Relaxed structures: KS

One point defect at a time was put into KS: S vacancy (site 1 of 2); S vacancy (site 2 of 2). The perfect cell has 36 atoms. Its lattice was held, and the atoms relaxed.

A neutral S vacancy (site 1 of 2) in KS (P-62m), 36-atom cell, relaxed in PBE (VASP):
{"group": "R3m", "cell": {"a": 14.868, "c": 17.768}, "sites": [["K", "9b", 0.0861, 0.5431, 0.834], ["K", "9b", 0.095, 0.5475, 0.5034], ["K", "9b", 0.0951, 0.5476, 0.1675], ["K", "9b", 0.1942, 0.0971, 0.3226], ["K", "9b", 0.2004, 0.1002, 0.0108], ["K", "9b", 0.2046, 0.1023, 0.6689], ["S", "3a", 0, 0, 0.1775], ["S", "3a", 0, 0, 0.4394], ["S", "3a", 0, 0, 0.5595], ["S", "3a", 0, 0, 0.78], ["S", "3a", 0, 0, 0.9002], ["S", "18c", 0.0025, 0.3347, 0.6077], ["S", "18c", 0.003, 0.3353, 0.0615]]}

A neutral S vacancy (site 2 of 2) in KS (P-62m), 36-atom cell, relaxed in PBE (VASP):
{"group": "R3", "cell": {"a": 14.868, "c": 17.768}, "sites": [["K", "9b", 0.0903, 0.2012, 0.1722], ["K", "9b", 0.0952, 0.2135, 0.832], ["K", "9b", 0.0983, 0.2253, 0.5036], ["K", "9b", 0.2038, 0.77, 0.3304], ["K", "9b", 0.2051, 0.7676, 0.6679], ["K", "9b", 0.2062, 0.7686, 0.9991], ["S", "3a", 0, 0, 0.0557], ["S", "3a", 0, 0, 0.2831], ["S", "3a", 0, 0, 0.5952], ["S", "3a", 0, 0, 0.7162], ["S", "3a", 0, 0, 0.9345], ["S", "9b", 0.0001, 0.6687, 0.8934], ["S", "9b", 0.0003, 0.3324, 0.9406], ["S", "9b", 0.0003, 0.334, 0.728], ["S", "9b", 0.0005, 0.6693, 0.4401]]}
